In4NP2As (P-4m2)

This crystal was built from Ga4NP2As (P-4m2; itself made from GaP by substitution) by replacing Ga by In.

The geometry is from r2SCAN (VASP, 520 eV cutoff) under symmetry constraints. Single-point runs followed with the hybrid HSE06 (VASP). Values from PBEsol (Quantum ESPRESSO) follow a separate relaxation.

Computing times, on virtual CPUs of a shared Intel Xeon server
Method | k-points | One run
r2SCAN (VASP) | 6×6×2 | not given
PBEsol (Quantum ESPRESSO) | 6×6×2 | 2.9 min on 2 CPUs
LAK (VASP) | 6×6×2 | not given
SCAN0 (VASP) | 3×3×1 | not given
HSE06 (VASP) | 3×3×1 | not given
One run is the wall time to compute the 8-atom cell from scratch, at fixed geometry with those k-points, plus any analysis of its bands, orbitals and charges, which differs between methods.

The formation energy's elemental references include orthorhombic P.

Property | Method and value
Band gap (eV) | r2SCAN gives 0.00, HSE06 gives 0.37, PBEsol gives 0.00
Formation energy (eV/atom) | r2SCAN gives −0.199, PBEsol gives −0.055
Volume per atom (Å³) | r2SCAN gives 23.41, PBEsol gives 23.08
Bulk modulus (GPa) | PBEsol gives 74

It has no band gap in r2SCAN. SCAN0 typically makes a semiconductor's gap 0.7 eV too wide. The hybrid SCAN0 in the program VASP disagrees on the band gap, giving 1.19 eV.

At 0 K, PBEsol finds no imaginary vibration at the zone centre.

data_In4NP2As
_symmetry_space_group_name_H-M 'P-4m2'
_symmetry_Int_Tables_number 115
_cell_length_a 4.068
_cell_length_b 4.068
_cell_length_c 11.317
_cell_angle_alpha 90
_cell_angle_beta 90
_cell_angle_gamma 90
loop_
_atom_site_label
_atom_site_fract_x
_atom_site_fract_y
_atom_site_fract_z
N1 0.5 0.5 0
P1 0 0 0.224
In1 0 0.5 0.3569
In2 0.5 0 0.0907
As1 0.5 0.5 0.5